Ca2AlTaO6 (P21/c)

The starting structure is a calculated one from the Open Quantum Materials Database.

HSE06: hybrid DFT (our DFT code), gave the structure
r2SCAN: meta-GGA DFT (our DFT code), relaxed for itself
SevenNet-l3i5: machine-learned potential, relaxed for itself
r2SCAN+rVV10: meta-GGA DFT (our DFT code), relaxed for itself

Computing times, on virtual CPUs of a shared AMD EPYC server
Method | k-points | One run
HSE06 (our DFT code) | 5×4×3 | 90 s on 2 CPUs
HSE06 (VASP) | 3×3×2 | not given
r2SCAN (our DFT code) | 5×4×3 | 70 s on 1 CPU
r2SCAN+rVV10 (our DFT code) | 5×4×3 | 41 s on 1 CPU
mTASK (VASP) | 5×4×3 | not given
SevenNet-l3i5 | n/a | under 1 s on 1 CPU
One run is the wall time to compute the 20-atom cell from scratch, at fixed geometry with those k-points, plus any analysis of its bands, orbitals and charges, which differs between methods. Semilocal runs correct the energies, forces and stresses of HSE06 (VASP) for a coarse k-mesh, and a single run's time leaves them out.

The crystal is monoclinic, P21/c (No. 14), with a = 5.360 Å, b = 5.422 Å, c = 9.297 Å, β = 125.1°. Its sites are O 4e (0.828, 0.283, 0.037), 4e (0.245, 0.290, 0.463), 4e (0.683, 0.484, 0.254); Al 2a (0, 0, 0); Ca 4e (0.242, 0.535, 0.249); Ta 2d (1/2, 0, 1/2). Ca has 8 O at 2.36 to 2.68 Å; Ta has 6 O at 1.97 to 1.98 Å; Al has 6 O at 1.91 to 1.92 Å.

At 0 K, PBEsol in our DFT code finds no imaginary vibration at the zone centre.

Band gap (eV): HSE06 gives 5.91, r2SCAN gives 4.77, r2SCAN+rVV10 gives 4.78
Formation energy (eV/atom): HSE06 gives −3.174, r2SCAN gives −3.365, SevenNet-l3i5 gives −3.075, r2SCAN+rVV10 gives −3.426
Volume per atom (Å³): HSE06 gives 11.06, r2SCAN gives 11.06, SevenNet-l3i5 gives 11.40, r2SCAN+rVV10 gives 10.98
Bulk modulus (GPa): SevenNet-l3i5 gives 178
Harmonic-mean electron mass (m_e): r2SCAN gives 1.423, r2SCAN+rVV10 gives 1.410
Shear modulus (GPa): SevenNet-l3i5 gives 92
Debye temperature from elasticity (K): SevenNet-l3i5 gives 599
Highest TO phonon at Γ (cm⁻¹): SevenNet-l3i5 gives 818

In HSE06 the gap is indirect; the conduction edge is mainly Ta d.